Computed properties of FeCrGe (P63/mmc)

FeCrGe was derived from FeCoGe (P63/mmc) by replacing Co by Cr.

VASP relaxed the cell in PBEsol, with PBE PAW potentials (Cr_pv, Fe, Ge_d), a 500 eV cutoff, Gaussian smearing of 0.1 eV. A copy was also relaxed with the machine-learned potential PET-OMat-S.

Computing times, on virtual CPUs of a shared server
Method | k-points | One run
PBEsol (VASP) | 12×12×8 | 2.9 min on 2 CPUs
PET-OMat-S | n/a | under 1 s on 1 CPU
One run is the wall time to compute the 6-atom cell from scratch, at fixed geometry with those k-points, plus any analysis of its bands, orbitals and charges, which differs between methods.

A machine-learned potential finds that this structure, once disturbed, distorts and gains at least 29 meV per atom. The density of states is a broadened average over interpolated bands, and can be 20% or more from the value at the Fermi level itself. Bulk FeCrGe was computed with parallel spins. At its relaxed geometry under PBEsol, the lower of two antiparallel starts ends about 55 meV per magnetic atom higher, and no other order was tried.

{"space_group": "P63/mmc (No. 194)", "abc_angstrom": [4.161, 4.161, 4.954], "angles": [90, 90, 120], "sites": [["Fe", "2a", 0, 0, 0], ["Cr", "2d", 0.6667, 0.3333, 0.25], ["Ge", "2c", 0.3333, 0.6667, 0.25]]}

Formation energy (eV/atom): PBEsol gives 0.057, PET-OMat-S gives 0.066
Spin moment per atom (μB): PBEsol gives 1.34
Volume per atom (Å³): PBEsol gives 12.38, PET-OMat-S gives 13.09
Density of states at E_F (states/eV per atom): PBEsol gives 0.84

It has no band gap in PBEsol, and the states at the Fermi level are mainly Cr d and Fe d.

At 0 K, PET-OMat-S finds it unstable against strain. In PBEsol it is unstable against its elements.